Crystal record: In4AlAs2Bi3 (Imm2)

In4AlAs2Bi3 was built from In4AlAs2Sb3 (Imm2; itself made from InSb by substitution) by replacing Sb by Bi.

How was it computed?
The geometry is from r2SCAN (500 eV cutoff) under symmetry constraints. Values from PBEsol follow a separate relaxation.

Computing times, on virtual CPUs of a shared AMD EPYC server
Method | k-points | One run
r2SCAN | 7×7×7 | 2.3 min on 2 CPUs
PBEsol | 7×7×7 | 2.6 min on 1 CPU
r2SCAN+rVV10+SOC | 7×7×7 | 2.1 min on 6 CPUs
HSE06 | 7×7×7 | 2.4 min on 16 CPUs
One run is the wall time to compute the 10-atom cell from scratch, at fixed geometry with those k-points, plus any analysis of its bands, orbitals and charges, which differs between methods.

For the thermal conductivity, force constants were fitted to randomly displaced supercells, with k-meshes of their own, for the phonons' Boltzmann equation with three-phonon, four-phonon and isotope scattering. The crystal is perfect, ordered and at its 0 K volume, and conduction and scattering by electrons are left out. With r2SCAN or PBEsol, half of about 90 measured crystals came within a fifth and nine in ten within a factor of 2, not counting the softest and most anharmonic, for which no value is given. Where a gap was too narrow for Born charges, long-range dipole forces are left out, which in tests changed a value by up to about 10%. A random alloy can conduct several times less than an ordered one, and tens of times less if its masses differ widely. A learned potential lacks long-range dipole forces, and is typically 10 to 25% from DFT.

Where are the atoms?
The crystal is orthorhombic, Imm2 (No. 44), with a = 4.510 Å, b = 4.544 Å, c = 32.127 Å. Its sites are Al 2a (0, 0, 0.8118); As 2b (0, 1/2, 0.3504), 2b (1/2, 0, 0.4414); In 2a (0, 0, 0.9866), 2a (0, 0, 0.3959), 2a (0, 0, 0.2080), 2a (0, 0, 0.5971); Bi 2b (1/2, 0, 0.2636), 2b (0, 1/2, 0.1529), 2b (1/2, 0, 0.0422).

What does the calculation predict?
Property | r2SCAN | PBEsol
Formation energy (eV/atom) | −0.169 | −0.017
Volume per atom (Å³) | 32.92 | 32.51
Mean lattice thermal conductivity at 300 K (W/(m K)) | 3.22 | 1.57
Bulk modulus (GPa) | n/a | 44

It has no band gap in r2SCAN. With a new fit of force constants to other supercells, with denser k-meshes, and a denser mesh of phonons, r2SCAN gives a mean lattice thermal conductivity at 300 K of 3.59 W/(m K).

What is known of its stability?
At 0 K, r2SCAN finds no imaginary vibration at the zone centre.